Relaxed structures: In8As7Sb

One point defect at a time was put into In8As7Sb: As vacancy (site 1 of 3); Sb-on-As antisite (site 3 of 3); As-on-In antisite (next to 3 As and 1 Sb). The perfect cell has 32 atoms. Its lattice was held, and the atoms relaxed.

A neutral As vacancy (site 1 of 3) in In8As7Sb (P-4m2), 32-atom cell, relaxed in r2SCAN:
{"group": "I-42m", "cell": {"a": 12.344, "c": 12.315}, "sites": [["As", "2b", 0, 0, 0.5], ["As", "8i", 0.2497, 0.2497, 0.0007], ["As", "16j", 0.0006, 0.2422, 0.7557], ["In", "8i", 0.1138, 0.1138, 0.8949], ["In", "8i", 0.124, 0.124, 0.3746], ["In", "16j", 0.1299, 0.3676, 0.6335], ["Sb", "4c", 0, 0.5, 0]]}

A neutral As vacancy (site 1 of 3) in In8As7Sb (P-4m2), 32-atom cell, relaxed in PBEsol:
{"group": "I-42m", "cell": {"a": 12.301, "c": 12.253}, "sites": [["As", "2b", 0, 0, 0.5], ["As", "8i", 0.249, 0.249, 0.0001], ["As", "16j", 0.001, 0.2418, 0.7561], ["In", "8i", 0.1119, 0.1119, 0.8965], ["In", "8i", 0.1242, 0.1242, 0.3744], ["In", "16j", 0.1302, 0.3674, 0.6336], ["Sb", "4c", 0, 0.5, 0]]}

A neutral Sb-on-As antisite (site 3 of 3) in In8As7Sb (P-4m2), 32-atom cell, relaxed in r2SCAN:
{"group": "Fmm2", "cell": {"a": 17.458, "b": 17.458, "c": 12.315}, "sites": [["As", "4a", 0, 0, 0.25], ["As", "8b", 0.25, 0.25, 0.25], ["As", "8d", 0.2482, 0, 0.2499], ["As", "16e", 0.1279, 0.124, 0.0023], ["As", "16e", 0.128, 0.124, 0.4979], ["In", "8c", 0, 0.1192, 0.1189], ["In", "8c", 0, 0.1258, 0.6116], ["In", "8d", 0.125, 0, 0.3727], ["In", "8d", 0.1322, 0, 0.8793], ["In", "16e", 0.1306, 0.2492, 0.8803], ["In", "16e", 0.2494, 0.1245, 0.6282], ["Sb", "4a", 0, 0, 0.7504], ["Sb", "8c", 0, 0.2486, 0.2502]]}

A neutral Sb-on-As antisite (site 3 of 3) in In8As7Sb (P-4m2), 32-atom cell, relaxed in PBEsol:
{"group": "Fmm2", "cell": {"a": 17.396, "b": 17.396, "c": 12.253}, "sites": [["As", "4a", 0, 0, 0.2501], ["As", "8b", 0.25, 0.25, 0.2499], ["As", "8d", 0.2483, 0, 0.2498], ["As", "16e", 0.1278, 0.124, 0.0023], ["As", "16e", 0.128, 0.124, 0.4978], ["In", "8c", 0, 0.1193, 0.1189], ["In", "8c", 0, 0.1258, 0.6115], ["In", "8d", 0.125, 0, 0.3727], ["In", "8d", 0.1322, 0, 0.8794], ["In", "16e", 0.1306, 0.2492, 0.8803], ["In", "16e", 0.2493, 0.1246, 0.6282], ["Sb", "4a", 0, 0, 0.7505], ["Sb", "8c", 0, 0.2487, 0.2503]]}

A neutral As-on-In antisite (next to 3 As and 1 Sb) in In8As7Sb (P-4m2), 32-atom cell, relaxed in r2SCAN:
32
Lattice="8.7288 0 6.1577 0 8.7288 6.1577 0 -8.7288 6.1577" pbc="T T T"
As 2.167 -2.154 3.066
As 2.141 2.138 3.076
In 2.097 -4.338 4.564
In 2.152 -0.016 4.628
As 4.364 -0.034 6.128
Sb 4.364 -4.245 6.235
As 0.004 4.349 6.162
As 0.001 8.725 6.158
In 0.015 2.16 7.684
In 8.714 2.16 7.684
In 0.03 6.55 7.659
In 4.364 -6.602 7.79
As 4.364 -2.026 7.816
In 4.364 2.073 7.765
As 2.1 -2.181 9.22
As 6.628 -2.181 9.22
As 2.168 2.159 9.257
As 6.561 2.159 9.257
In 2.083 -4.381 10.693
In 6.645 -4.381 10.693
In 6.632 4.391 10.722
In 2.161 -0.019 10.784
In 6.568 -0.019 10.784
In 6.577 8.712 10.786
Sb 4.364 -4.372 12.302
As 8.725 -4.38 12.32
As 4.364 0.033 12.301
As 8.728 -0.004 12.316
In 8.699 -2.179 13.817
In 4.364 -2.081 13.908
As 6.562 -2.154 15.381
As 6.588 2.138 15.391

A neutral As-on-In antisite (next to 3 As and 1 Sb) in In8As7Sb (P-4m2), 32-atom cell, relaxed in PBEsol:
32
Lattice="8.698 0 6.1266 0 8.698 6.1266 0 -8.698 6.1266" pbc="T T T"
As 2.156 -2.146 3.049
As 2.134 2.13 3.063
In 2.089 -4.322 4.54
In 2.145 -0.018 4.608
As 4.349 -0.04 6.105
As 0.006 4.335 6.13
As 0.004 8.695 6.126
Sb 4.349 -4.237 6.199
In 0.014 2.153 7.645
In 8.684 2.153 7.645
In 0.024 6.528 7.62
In 4.349 2.064 7.729
In 4.349 -6.578 7.752
As 4.349 -2.027 7.774
As 2.111 -2.17 9.167
As 6.587 -2.17 9.167
As 2.159 2.153 9.211
As 6.539 2.153 9.211
In 2.081 -4.364 10.639
In 6.617 -4.364 10.639
In 2.157 -0.016 10.73
In 6.541 -0.016 10.73
In 6.609 4.376 10.667
In 6.553 8.68 10.734
Sb 4.349 -4.359 12.244
As 4.349 0.033 12.241
As 8.692 -4.363 12.257
As 8.694 -0.003 12.253
In 8.674 -2.17 13.746
In 4.349 -2.074 13.839
As 6.542 -2.146 15.303
As 6.564 2.13 15.316
